Crystal record: KFeBr4 (P4/mmm)

KFeBr4 was derived from RbFeF4 (P4/mmm) by replacing F by Br, then replacing Rb by K.

How was it computed?
The geometry is from r2SCAN (our DFT code, 500 eV cutoff) under symmetry constraints. Values from PBEsol (our DFT code) and the machine-learned potential SevenNet-l3i5 follow a separate relaxation.

Computing times, on virtual CPUs of a shared Intel Xeon (Granite Rapids) server
Method | k-points | One run
r2SCAN (our DFT code) | 4×4×4 | 95 s on 6 CPUs
r2SCAN (VASP) | 4×4×4 | not given
PBEsol (our DFT code) | 4×4×4 | 86 s on 4 CPUs
SevenNet-l3i5 | n/a | under 1 s on 1 CPU
One run is the wall time to compute the 12-atom cell from scratch, at fixed geometry with those k-points, plus any analysis of its bands, orbitals and charges, which differs between methods.

A machine-learned potential finds that this structure, once disturbed, distorts and gains at least 187 meV per atom. The formation energy's elemental references include the Br2 molecule. Bulk KFeBr4 was computed with one antiparallel order, which can lower its symmetry. At its relaxed geometry under PBEsol, the parallel order ends about 220 meV per magnetic atom higher, and no other order was tried.

Where are the atoms?
{"space_group": "P4/mmm (No. 123)", "abc_angstrom": [5.046, 5.046, 8.319], "angles": [90, 90, 90], "sites": [["Br", "2h", 0.5, 0.5, 0.1991], ["Br", "2e", 0, 0.5, 0.5], ["Fe", "1d", 0.5, 0.5, 0.5], ["K", "1a", 0, 0, 0]]}

K has 8 Br at 3.93 Å; Fe has 6 Br at 2.50 to 2.52 Å.

What does the calculation predict?
Property | r2SCAN | PBEsol | SevenNet-l3i5
Band gap (eV) | 0.87 | 0.25 | n/a
Formation energy (eV/atom) | −1.114 | −0.890 | −0.816
Volume per atom (Å³) | 35.31 | 33.74 | 33.44

In r2SCAN the gap is direct; the valence edge is mainly Br p; the conduction edge is mainly Fe d.

What is known of its stability?
At 0 K, SevenNet-l3i5 finds it unstable, with imaginary vibration at the zone centre (down to 105i cm⁻¹).